Relaxed structures: WVS4

One point defect at a time was put into WVS4: S vacancy (next to 3 W); W vacancy. The perfect cell has 24 atoms. Its lattice was held, and the atoms relaxed.

A neutral S vacancy (next to 3 W) in WVS4 (P-6m2), 24-atom cell, spin-polarized, relaxed in PBE+D3(BJ) (VASP):
{"group": "P3m1", "cell": {"a": 6.293, "c": 11.847}, "sites": [["S", "1a", 0, 0, 0.1343], ["S", "1b", "1/3", "2/3", 0.3753], ["S", "1b", "1/3", "2/3", 0.6253], ["S", "3d", 0.0016, 0.5008, 0.8675], ["S", "3d", 0.3332, 0.1666, 0.6252], ["S", "3d", 0.3333, 0.1667, 0.3752], ["S", "3d", 0.5031, 0.0061, 0.1315], ["V", "1a", 0, 0, 0.5001], ["V", "3d", 0.0001, 0.5, 0.4999], ["W", "1b", "1/3", "2/3", 0.9999], ["W", "3d", 0.3247, 0.1624, 0]]}
